Relaxed structures: BaNiGa2

In BaNiGa2, one Ni atom in 8 was replaced by Fe, Cu or Ag. All runs used one cell of 32 atoms, in which the atoms and the lattice relaxed.

BaNiGa2 (Cmcm), relaxed in HSE06:
{"group": "Cmcm", "cell": {"a": 4.12, "b": 11.906, "c": 7.192}, "sites": [["Ba", "4c", 0, 0.0379, 0.25], ["Ga", "8f", 0, 0.3115, 0.062], ["Ni", "4c", 0, 0.2256, 0.75]]}

BaNiGa2 (Cmcm), relaxed in HSE12:
{"group": "Cmcm", "cell": {"a": 4.118, "b": 11.858, "c": 7.194}, "sites": [["Ba", "4c", 0, 0.0366, 0.25], ["Ga", "8f", 0, 0.3106, 0.0622], ["Ni", "4c", 0, 0.226, 0.75]]}

Fe substituting for Ni in BaNiGa2 (Cmcm), 1 in 8, spin-polarized, relaxed in r2SCAN:
{"group": "Fmm2", "cell": {"a": 8.192, "b": 14.227, "c": 24.279}, "sites": [["Ba", "4a", 0, 0, 0.1496], ["Ba", "4a", 0, 0, 0.6445], ["Ba", "8b", 0.25, 0.25, 0.3542], ["Ba", "8c", 0, 0.2479, 0.104], ["Ba", "8d", 0.2496, 0, 0.8953], ["Fe", "4a", 0, 0, 0.0154], ["Ga", "8c", 0, 0.094, 0.2821], ["Ga", "8c", 0, 0.0941, 0.7803], ["Ga", "8c", 0, 0.156, 0.4677], ["Ga", "8c", 0, 0.1584, 0.9677], ["Ga", "16e", 0.2469, 0.0954, 0.5312], ["Ga", "16e", 0.2495, 0.1564, 0.7195], ["Ni", "4a", 0, 0, 0.5105], ["Ni", "8b", 0.25, 0.25, 0.487], ["Ni", "8c", 0, 0.2492, 0.2373], ["Ni", "8d", 0.2498, 0, 0.7631]]}

Fe substituting for Ni in BaNiGa2 (Cmcm), 1 in 8, spin-polarized, relaxed in PBEsol:
{"group": "Fmm2", "cell": {"a": 8.143, "b": 14.127, "c": 23.633}, "sites": [["Ba", "4a", 0, 0, 0.3528], ["Ba", "4a", 0, 0, 0.8547], ["Ba", "8b", 0.25, 0.25, 0.1459], ["Ba", "8c", 0, 0.2489, 0.3961], ["Ba", "8d", 0.2495, 0, 0.604], ["Fe", "4a", 0, 0, 0.4837], ["Ga", "8c", 0, 0.0945, 0.2173], ["Ga", "8c", 0, 0.0946, 0.7177], ["Ga", "8c", 0, 0.155, 0.5318], ["Ga", "8c", 0, 0.1563, 0.0332], ["Ga", "16e", 0.2489, 0.0948, 0.968], ["Ga", "16e", 0.2496, 0.1557, 0.7824], ["Ni", "4a", 0, 0, 0.988], ["Ni", "8b", 0.25, 0.25, 0.0135], ["Ni", "8c", 0, 0.2497, 0.2632], ["Ni", "8d", 0.25, 0, 0.737]]}

Fe substituting for Ni in BaNiGa2 (Cmcm), 1 in 8, spin-polarized, relaxed in HSE06:
{"group": "Fmm2", "cell": {"a": 8.226, "b": 14.5, "c": 24.004}, "sites": [["Ba", "4a", 0, 0, 0.3514], ["Ba", "4a", 0, 0, 0.8564], ["Ba", "8b", 0.25, 0.25, 0.1445], ["Ba", "8c", 0, 0.2487, 0.3943], ["Ba", "8d", 0.2483, 0, 0.6064], ["Fe", "4a", 0, 0, 0.4867], ["Ga", "8c", 0, 0.094, 0.2187], ["Ga", "8c", 0, 0.0941, 0.7201], ["Ga", "8c", 0, 0.1553, 0.0322], ["Ga", "8c", 0, 0.1621, 0.5324], ["Ga", "16e", 0.2447, 0.0963, 0.9688], ["Ga", "16e", 0.2496, 0.1565, 0.7798], ["Ni", "4a", 0, 0, 0.991], ["Ni", "8b", 0.25, 0.25, 0.0121], ["Ni", "8c", 0, 0.2494, 0.2621], ["Ni", "8d", 0.2499, 0, 0.7375]]}

Fe substituting for Ni in BaNiGa2 (Cmcm), 1 in 8, spin-polarized, relaxed in HSE12:
{"group": "Fmm2", "cell": {"a": 8.223, "b": 14.517, "c": 23.928}, "sites": [["Ba", "4a", 0, 0, 0.3518], ["Ba", "4a", 0, 0, 0.8571], ["Ba", "8b", 0.25, 0.25, 0.1438], ["Ba", "8c", 0, 0.2486, 0.3936], ["Ba", "8d", 0.2486, 0, 0.6071], ["Fe", "4a", 0, 0, 0.4872], ["Ga", "8c", 0, 0.094, 0.2192], ["Ga", "8c", 0, 0.094, 0.7207], ["Ga", "8c", 0, 0.1555, 0.0318], ["Ga", "8c", 0, 0.1626, 0.5321], ["Ga", "16e", 0.2442, 0.0964, 0.9692], ["Ga", "16e", 0.2496, 0.1566, 0.7791], ["Ni", "4a", 0, 0, 0.9915], ["Ni", "8b", 0.25, 0.25, 0.0116], ["Ni", "8c", 0, 0.2494, 0.262], ["Ni", "8d", 0.2499, 0, 0.7376]]}

Cu substituting for Ni in BaNiGa2 (Cmcm), 1 in 8, relaxed in r2SCAN:
{"group": "Fmm2", "cell": {"a": 8.19, "b": 14.225, "c": 24.229}, "sites": [["Ba", "4a", 0, 0, 0.3968], ["Ba", "4a", 0, 0, 0.8957], ["Ba", "8b", 0.25, 0.25, 0.1045], ["Ba", "8c", 0, 0.2492, 0.3546], ["Ba", "8d", 0.2498, 0, 0.6451], ["Cu", "4a", 0, 0, 0.2608], ["Ga", "8c", 0, 0.0938, 0.5312], ["Ga", "8c", 0, 0.0939, 0.0307], ["Ga", "8c", 0, 0.1555, 0.7183], ["Ga", "8c", 0, 0.1592, 0.2176], ["Ga", "16e", 0.2456, 0.095, 0.7821], ["Ga", "16e", 0.2498, 0.1563, 0.4694], ["Ni", "4a", 0, 0, 0.761], ["Ni", "8b", 0.25, 0.25, 0.2378], ["Ni", "8c", 0, 0.2499, 0.4874], ["Ni", "8d", 0.2499, 0, 0.0127]]}

Cu substituting for Ni in BaNiGa2 (Cmcm), 1 in 8, relaxed in PBEsol:
{"group": "Fmm2", "cell": {"a": 8.14, "b": 14.13, "c": 23.698}, "sites": [["Ba", "4a", 0, 0, 0.3527], ["Ba", "4a", 0, 0, 0.8539], ["Ba", "8b", 0.25, 0.25, 0.1459], ["Ba", "8c", 0, 0.2491, 0.3957], ["Ba", "8d", 0.2497, 0, 0.1047], ["Cu", "4a", 0, 0, 0.4887], ["Ga", "8c", 0, 0.0944, 0.2173], ["Ga", "8c", 0, 0.0945, 0.7178], ["Ga", "8c", 0, 0.1549, 0.0332], ["Ga", "8c", 0, 0.1584, 0.5337], ["Ga", "16e", 0.2458, 0.0955, 0.9665], ["Ga", "16e", 0.2499, 0.1558, 0.2822], ["Ni", "4a", 0, 0, 0.9883], ["Ni", "8b", 0.25, 0.25, 0.0127], ["Ni", "8c", 0, 0.2499, 0.2629], ["Ni", "8d", 0.25, 0, 0.7369]]}

Cu substituting for Ni in BaNiGa2 (Cmcm), 1 in 8, relaxed in HSE06:
{"group": "Fmm2", "cell": {"a": 8.245, "b": 14.423, "c": 23.922}, "sites": [["Ba", "4a", 0, 0, 0.3545], ["Ba", "4a", 0, 0, 0.8556], ["Ba", "8b", 0.25, 0.25, 0.1441], ["Ba", "8c", 0, 0.2493, 0.3942], ["Ba", "8d", 0.2492, 0, 0.1062], ["Cu", "4a", 0, 0, 0.4906], ["Ga", "8c", 0, 0.0937, 0.2194], ["Ga", "8c", 0, 0.0938, 0.7197], ["Ga", "8c", 0, 0.1556, 0.0317], ["Ga", "8c", 0, 0.1598, 0.5317], ["Ga", "16e", 0.2445, 0.0954, 0.968], ["Ga", "16e", 0.2498, 0.1565, 0.28], ["Ni", "4a", 0, 0, 0.9899], ["Ni", "8b", 0.25, 0.25, 0.0116], ["Ni", "8c", 0, 0.25, 0.262], ["Ni", "8d", 0.25, 0, 0.7379]]}

Cu substituting for Ni in BaNiGa2 (Cmcm), 1 in 8, relaxed in HSE12:
{"group": "Fmm2", "cell": {"a": 8.241, "b": 14.428, "c": 23.846}, "sites": [["Ba", "4a", 0, 0, 0.1447], ["Ba", "4a", 0, 0, 0.6437], ["Ba", "8b", 0.25, 0.25, 0.3567], ["Ba", "8c", 0, 0.2494, 0.1064], ["Ba", "8d", 0.249, 0, 0.3931], ["Cu", "4a", 0, 0, 0.0087], ["Ga", "8c", 0, 0.0936, 0.28], ["Ga", "8c", 0, 0.0937, 0.7798], ["Ga", "8c", 0, 0.1558, 0.4686], ["Ga", "8c", 0, 0.16, 0.9688], ["Ga", "16e", 0.2444, 0.0953, 0.5316], ["Ga", "16e", 0.25, 0.1566, 0.2206], ["Ni", "4a", 0, 0, 0.5096], ["Ni", "8b", 0.25, 0.25, 0.4888], ["Ni", "8c", 0, 0.25, 0.2382], ["Ni", "8d", 0.25, 0, 0.2619]]}

Ag substituting for Ni in BaNiGa2 (Cmcm), 1 in 8, relaxed in r2SCAN:
{"group": "Fmm2", "cell": {"a": 8.238, "b": 14.301, "c": 24.303}, "sites": [["Ag", "4a", 0, 0, 0.4871], ["Ba", "4a", 0, 0, 0.3505], ["Ba", "4a", 0, 0, 0.8543], ["Ba", "8b", 0.25, 0.25, 0.1462], ["Ba", "8c", 0, 0.2457, 0.3954], ["Ba", "8d", 0.2496, 0, 0.1048], ["Ga", "8c", 0, 0.0935, 0.2184], ["Ga", "8c", 0, 0.0937, 0.7197], ["Ga", "8c", 0, 0.1549, 0.0329], ["Ga", "8c", 0, 0.1648, 0.535], ["Ga", "16e", 0.235, 0.0991, 0.9668], ["Ga", "16e", 0.2498, 0.1566, 0.7802], ["Ni", "4a", 0, 0, 0.9898], ["Ni", "8b", 0.25, 0.25, 0.0133], ["Ni", "8c", 0, 0.2495, 0.2622], ["Ni", "8d", 0.2497, 0, 0.7373]]}

Ag substituting for Ni in BaNiGa2 (Cmcm), 1 in 8, relaxed in PBEsol:
{"group": "Fmm2", "cell": {"a": 8.188, "b": 14.204, "c": 23.765}, "sites": [["Ag", "4a", 0, 0, 0.0133], ["Ba", "4a", 0, 0, 0.1503], ["Ba", "4a", 0, 0, 0.6461], ["Ba", "8b", 0.25, 0.25, 0.3533], ["Ba", "8c", 0, 0.2453, 0.1045], ["Ba", "8d", 0.2493, 0, 0.3953], ["Ga", "8c", 0, 0.0942, 0.7818], ["Ga", "8c", 0, 0.0942, 0.2831], ["Ga", "8c", 0, 0.1544, 0.4655], ["Ga", "8c", 0, 0.1636, 0.9639], ["Ga", "16e", 0.2354, 0.0994, 0.5344], ["Ga", "16e", 0.2495, 0.1561, 0.7183], ["Ni", "4a", 0, 0, 0.5107], ["Ni", "8b", 0.25, 0.25, 0.4862], ["Ni", "8c", 0, 0.2495, 0.2375], ["Ni", "8d", 0.2498, 0, 0.7631]]}

Ag substituting for Ni in BaNiGa2 (Cmcm), 1 in 8, relaxed in HSE06:
{"group": "Fmm2", "cell": {"a": 8.285, "b": 14.499, "c": 24.002}, "sites": [["Ag", "4a", 0, 0, 0.2612], ["Ba", "4a", 0, 0, 0.3985], ["Ba", "4a", 0, 0, 0.8945], ["Ba", "8b", 0.25, 0.25, 0.1052], ["Ba", "8c", 0, 0.2462, 0.356], ["Ba", "8d", 0.2486, 0, 0.6438], ["Ga", "8c", 0, 0.0935, 0.0297], ["Ga", "8c", 0, 0.0937, 0.531], ["Ga", "8c", 0, 0.1549, 0.7168], ["Ga", "8c", 0, 0.1653, 0.2162], ["Ga", "16e", 0.2351, 0.0994, 0.7828], ["Ga", "16e", 0.25, 0.1568, 0.9704], ["Ni", "4a", 0, 0, 0.7598], ["Ni", "8b", 0.25, 0.25, 0.2372], ["Ni", "8c", 0, 0.2498, 0.4884], ["Ni", "8d", 0.2499, 0, 0.0123]]}

Ag substituting for Ni in BaNiGa2 (Cmcm), 1 in 8, relaxed in HSE12:
{"group": "Fmm2", "cell": {"a": 8.282, "b": 14.501, "c": 23.922}, "sites": [["Ag", "4a", 0, 0, 0.2604], ["Ba", "4a", 0, 0, 0.3976], ["Ba", "4a", 0, 0, 0.8939], ["Ba", "8b", 0.25, 0.25, 0.106], ["Ba", "8c", 0, 0.2465, 0.3566], ["Ba", "8d", 0.2483, 0, 0.6432], ["Ga", "8c", 0, 0.0934, 0.0292], ["Ga", "8c", 0, 0.0938, 0.5303], ["Ga", "8c", 0, 0.155, 0.717], ["Ga", "8c", 0, 0.1657, 0.2168], ["Ga", "16e", 0.2353, 0.0994, 0.7825], ["Ga", "16e", 0.2499, 0.1569, 0.471], ["Ni", "4a", 0, 0, 0.7595], ["Ni", "8b", 0.25, 0.25, 0.2376], ["Ni", "8c", 0, 0.2499, 0.4885], ["Ni", "8d", 0.25, 0, 0.5121]]}
